Relaxed structures: CdCl2

Sheets with different numbers of (001) layers were taken from layered CdCl2, stacked as in the bulk. Each sheet stands free in vacuum, and its atoms and in-plane lattice relaxed.

CdCl2 (P-4m2), relaxed in PBE+D3(BJ) (our DFT code):
{"group": "P-4m2", "cell": {"a": 4.045, "c": 5.246}, "sites": [["Cd", "1c", 0.5, 0.5, 0.5], ["Cl", "2g", 0, 0.5, 0.2224]]}

CdCl2 (P-4m2), relaxed in r2SCAN+rVV10 (VASP):
{"group": "P-4m2", "cell": {"a": 4.099, "c": 4.884}, "sites": [["Cd", "1c", 0.5, 0.5, 0.5], ["Cl", "2g", 0, 0.5, 0.2118]]}

CdCl2 (P-4m2), relaxed in LDA (SIESTA):
{"group": "P-4m2", "cell": {"a": 3.965, "c": 4.834}, "sites": [["Cd", "1c", 0.5, 0.5, 0.5], ["Cl", "2g", 0, 0.5, 0.1996]]}

A sheet of CdCl2 (P-4m2), 1 layer, unstable to distortion according to a learned potential, relaxed in r2SCAN+D3(BJ) (our DFT code):
3
Lattice="3.9682 0 0 0 3.9682 0 0 0 15.9119" pbc="T T F"
Cl 0 1.984 6.464
Cd 1.984 1.984 7.956
Cl 1.984 0 9.447

A sheet of CdCl2 (P-4m2), 1 layer, unstable to distortion according to a learned potential, relaxed in r2SCAN+rVV10 (VASP):
3
Lattice="3.934 0 0 0 3.934 0 0 0 15.9119" pbc="T T F"
Cl 0 1.967 6.439
Cd 1.967 1.967 7.956
Cl 1.967 0 9.473

A sheet of CdCl2 (P-4m2), 1 layer, unstable to distortion according to a learned potential, relaxed in LDA (SIESTA):
3
Lattice="3.794 0 0 0 3.794 0 0 0 15.9119" pbc="T T F"
Cl 0 1.897 6.406
Cd 1.897 1.897 7.956
Cl 1.897 0 9.506

A sheet of CdCl2 (P-4m2), 2 layers, relaxed in LDA (SIESTA):
6
Lattice="3.8413 0 0 0 3.8413 0 0 0 21.1573" pbc="T T F"
Cl 0 1.921 6.471
Cd 1.921 1.921 7.996
Cl 1.921 0 9.518
Cl 0 1.921 11.639
Cd 1.921 1.921 13.161
Cl 1.921 0 14.687

A sheet of CdCl2 (P-4m2), 3 layers, relaxed in LDA (SIESTA):
9
Lattice="3.8753 0 0 0 3.8753 0 0 0 26.4027" pbc="T T F"
Cl 0 1.938 6.623
Cd 1.938 1.938 8.13
Cl 1.938 0 9.633
Cl 0 1.938 11.698
Cd 1.938 1.938 13.201
Cl 1.938 0 14.705
Cl 0 1.938 16.77
Cd 1.938 1.938 18.273
Cl 1.938 0 19.78

A sheet of CdCl2 (P-4m2), 5 layers, relaxed in LDA (SIESTA):
15
Lattice="3.894 0 0 0 3.894 0 0 0 36.8935" pbc="T T F"
Cl 0 1.947 6.878
Cd 1.947 1.947 8.376
Cl 1.947 0 9.869
Cl 0 1.947 11.915
Cd 1.947 1.947 13.409
Cl 1.947 0 14.903
Cl 0 1.947 16.953
Cd 1.947 1.947 18.447
Cl 1.947 0 19.941
Cl 0 1.947 21.991
Cd 1.947 1.947 23.485
Cl 1.947 0 24.978
Cl 0 1.947 27.025
Cd 1.947 1.947 28.518
Cl 1.947 0 30.015
